Relaxed structures: Hf2NiP

In Hf2NiP, one P atom in 8 was replaced by As or Se. All runs used one cell of 32 atoms, in which the atoms and the lattice relaxed.

Hf2NiP (P-1), relaxed in r2SCAN:
{"group": "P-1", "cell": {"a": 3.573, "b": 5.157, "c": 7.405, "alpha": 70.57, "beta": 90.0, "gamma": 89.99}, "sites": [["Hf", "2i", 0.2499, 0.7852, 0.425], ["Hf", "2i", 0.25, 0.2786, 0.9288], ["Ni", "2i", 0.2499, 0.8551, 0.7918], ["P", "2i", 0.2501, 0.359, 0.2899]]}

Hf2NiP (P-1), relaxed in PBEsol:
{"group": "P-1", "cell": {"a": 3.56, "b": 5.133, "c": 7.343, "alpha": 109.79, "beta": 90.0, "gamma": 90.01}, "sites": [["Hf", "2i", 0.25, 0.216, 0.4245], ["Hf", "2i", 0.25, 0.7221, 0.9287], ["Ni", "2i", 0.2499, 0.1458, 0.791], ["P", "2i", 0.25, 0.6407, 0.2896]]}

As substituting for P in Hf2NiP (P-1), 1 in 8, relaxed in r2SCAN:
32
Lattice="-2.4662 -3.5842 6.9999 2.703 3.5842 6.9973 -5.168 7.1675 0.0026" pbc="T T T"
Ni -1.262 0.898 1.458
P -2.574 2.687 2.028
Hf 0.016 2.689 2.991
Hf -5.101 6.277 2.98
Hf -2.529 0.893 4.026
Hf -2.529 4.484 4.022
P 0.107 0.896 4.972
P -5.063 4.479 4.97
P 0.106 4.483 4.971
Ni -1.204 2.694 5.54
Ni -1.198 6.264 5.547
Ni -1.195 -0.888 5.551
Hf -3.737 -0.891 6.505
Hf -3.734 2.685 6.493
Hf 1.436 2.691 6.495
Hf -3.726 6.266 6.493
Hf -1.218 0.93 7.473
Hf -6.387 4.447 7.472
Hf -1.201 4.479 7.5
Hf -1.202 8.063 7.497
Ni -3.694 4.436 8.443
Ni -3.693 8.105 8.444
Ni -3.728 0.894 8.457
P -5.037 2.684 9.026
P 0.134 2.691 9.029
As -5.061 6.272 9.044
Hf -2.398 2.684 9.976
Hf -2.389 6.271 9.98
Hf 0.182 0.938 11.057
Hf -4.987 4.435 11.055
P -2.362 4.478 11.967
Ni -3.668 6.266 12.534

As substituting for P in Hf2NiP (P-1), 1 in 8, relaxed in PBEsol:
32
Lattice="-2.473 -3.5714 6.9303 2.6722 3.5717 6.9144 -5.1444 7.1426 0.0162" pbc="T T T"
Ni -1.267 0.895 1.451
P -2.568 2.678 2.011
Hf 0.015 2.679 2.956
Hf -5.078 6.255 2.958
Hf -2.535 0.89 3.993
Hf -2.535 4.468 3.988
P 0.093 0.894 4.921
P -5.053 4.464 4.932
P 0.093 4.468 4.92
Ni -1.197 -0.885 5.49
Ni -1.207 2.686 5.477
Ni -1.201 6.243 5.485
Hf -3.732 -0.888 6.444
Hf -3.73 2.675 6.432
Hf 1.416 2.682 6.42
Hf -3.721 6.245 6.432
Hf -1.235 0.93 7.397
Hf -6.381 4.429 7.409
Hf -1.218 4.463 7.423
Hf -1.219 8.036 7.418
Ni -3.74 0.892 8.38
Ni -3.706 4.422 8.367
Ni -3.705 8.076 8.368
P -5.038 2.675 8.939
P 0.11 2.682 8.929
As -5.062 6.25 8.957
Hf -2.406 2.674 9.87
Hf -2.397 6.25 9.873
Hf 0.143 0.936 10.94
Hf -5.002 4.42 10.951
P -2.381 4.461 11.845
Ni -3.678 6.243 12.398

Se substituting for P in Hf2NiP (P-1), 1 in 8, relaxed in r2SCAN:
32
Lattice="-2.4657 -3.5783 7.0086 2.7033 3.5778 7.0059 -5.1684 7.1557 0.0021" pbc="T T T"
Ni -1.26 0.893 1.463
P -2.568 2.683 2.032
Hf 0.008 2.685 3.006
Hf -5.101 6.266 2.988
Hf -2.53 0.893 4.032
Hf -2.531 4.474 4.025
P 0.107 0.893 4.976
P -5.06 4.472 4.973
P 0.106 4.479 4.98
Ni -1.2 2.691 5.546
Ni -1.199 6.254 5.549
Ni -1.188 -0.888 5.564
Hf -3.732 -0.891 6.515
Hf -3.738 2.68 6.497
Hf 1.435 2.686 6.498
Hf -3.717 6.256 6.482
Hf -1.225 0.944 7.472
Hf -6.395 4.423 7.466
Hf -1.201 4.474 7.512
Hf -1.203 8.047 7.506
Ni -3.725 0.896 8.472
Ni -3.695 4.43 8.455
Ni -3.695 8.091 8.454
P -5.039 2.681 9.036
P 0.133 2.685 9.042
Se -5.082 6.261 9.061
Hf -2.396 2.679 9.993
Hf -2.37 6.259 10
Hf 0.181 0.946 11.079
Hf -4.988 4.419 11.076
P -2.358 4.467 11.984
Ni -3.669 6.253 12.533

Se substituting for P in Hf2NiP (P-1), 1 in 8, relaxed in PBEsol:
32
Lattice="-2.4726 -3.5657 6.9389 2.6723 3.5651 6.9227 -5.1439 7.13 0.0156" pbc="T T T"
Ni -1.265 0.891 1.456
P -2.563 2.673 2.016
Hf 0.009 2.675 2.969
Hf -5.078 6.243 2.964
Hf -2.535 0.889 3.999
Hf -2.536 4.458 3.991
P 0.094 0.889 4.925
P -5.048 4.455 4.934
P 0.093 4.464 4.929
Ni -1.19 -0.886 5.501
Ni -1.202 2.682 5.483
Ni -1.202 6.233 5.486
Hf -3.733 2.67 6.437
Hf 1.416 2.677 6.424
Hf -3.712 6.233 6.421
Hf -3.727 -0.888 6.454
Hf -1.241 0.941 7.397
Hf -6.386 4.406 7.406
Hf -1.218 4.457 7.434
Hf -1.219 8.019 7.427
Ni -3.738 0.892 8.395
Ni -3.709 4.417 8.38
Ni -3.709 8.059 8.379
P -5.039 2.67 8.949
P 0.109 2.677 8.941
Se -5.079 6.239 8.971
Hf -2.404 2.669 9.885
Hf -2.379 6.237 9.893
Hf 0.143 0.941 10.959
Hf -5.003 4.406 10.968
P -2.377 4.451 11.862
Ni -3.677 6.231 12.4
